Relaxed structures: Ti2NbVO8

A uniaxial stress strained Ti2NbVO8 along [010]. Positive strain is tensile. Indices refer to the conventional cell of the ordered crystal (Cmm2). On the tetragonal axes of the simpler crystal in which V and Nb aren't told apart, [010] is of the type <110>. The atoms and the rest of the lattice relaxed, so that the only stress is the imposed one.

Ti2NbVO8 (Cmm2), spin-polarized, relaxed in PBE (Quantum ESPRESSO):
{"group": "Cmm2", "cell": {"a": 6.588, "b": 6.643, "c": 5.989}, "sites": [["Nb", "2a", 0, 0, 0.4895], ["O", "4d", 0.1947, 0.5, 0.5023], ["O", "4d", 0.1974, 0.5, 0.0004], ["O", "4e", 0, 0.1959, 0.7535], ["O", "4e", 0, 0.198, 0.2502], ["Ti", "2a", 0, 0, 0.9911], ["Ti", "2b", 0, 0.5, 0.7602], ["V", "2b", 0, 0.5, 0.2465]]}

Ti2NbVO8 (Cmm2), +1.2% uniaxial strain along [010], spin-polarized, relaxed in PBE (Quantum ESPRESSO):
{"group": "Cmm2", "cell": {"a": 6.583, "b": 6.723, "c": 5.979}, "sites": [["Nb", "2a", 0, 0, 0.4831], ["O", "4d", 0.1945, 0.5, 0.5043], ["O", "4d", 0.1973, 0.5, 0.0013], ["O", "4e", 0, 0.1952, 0.7549], ["O", "4e", 0, 0.1989, 0.2528], ["Ti", "2a", 0, 0, 0.9836], ["Ti", "2b", 0, 0.5, 0.7599], ["V", "2b", 0, 0.5, 0.2468]]}

Ti2NbVO8 (Cmm2), +2.4% uniaxial strain along [010], spin-polarized, relaxed in PBE (Quantum ESPRESSO):
{"group": "Cmm2", "cell": {"a": 6.582, "b": 6.803, "c": 5.967}, "sites": [["Nb", "2a", 0, 0, 0.4795], ["O", "4d", 0.1943, 0.5, 0.5053], ["O", "4d", 0.197, 0.5, 0.0016], ["O", "4e", 0, 0.1945, 0.7557], ["O", "4e", 0, 0.1991, 0.2544], ["Ti", "2a", 0, 0, 0.9792], ["Ti", "2b", 0, 0.5, 0.7598], ["V", "2b", 0, 0.5, 0.2474]]}

Ti2NbVO8 (Cmm2), +3.6% uniaxial strain along [010], spin-polarized, relaxed in PBE (Quantum ESPRESSO):
{"group": "Cmm2", "cell": {"a": 6.581, "b": 6.883, "c": 5.956}, "sites": [["Nb", "2a", 0, 0, 0.4768], ["O", "4d", 0.1941, 0.5, 0.5059], ["O", "4d", 0.1966, 0.5, 0.0017], ["O", "4e", 0, 0.1937, 0.7563], ["O", "4e", 0, 0.199, 0.2557], ["Ti", "2a", 0, 0, 0.9759], ["Ti", "2b", 0, 0.5, 0.7599], ["V", "2b", 0, 0.5, 0.2481]]}

Ti2NbVO8 (Cmm2), +3.6% uniaxial strain along [010], other dimensions held, spin-polarized, relaxed in PBE (Quantum ESPRESSO):
{"group": "Cmm2", "cell": {"a": 6.588, "b": 6.883, "c": 5.989}, "sites": [["Nb", "2a", 0, 0, 0.4757], ["O", "4d", 0.194, 0.5, 0.5064], ["O", "4d", 0.1963, 0.5, 0.0015], ["O", "4e", 0, 0.1934, 0.7565], ["O", "4e", 0, 0.1989, 0.2562], ["Ti", "2a", 0, 0, 0.9745], ["Ti", "2b", 0, 0.5, 0.7603], ["V", "2b", 0, 0.5, 0.2484]]}
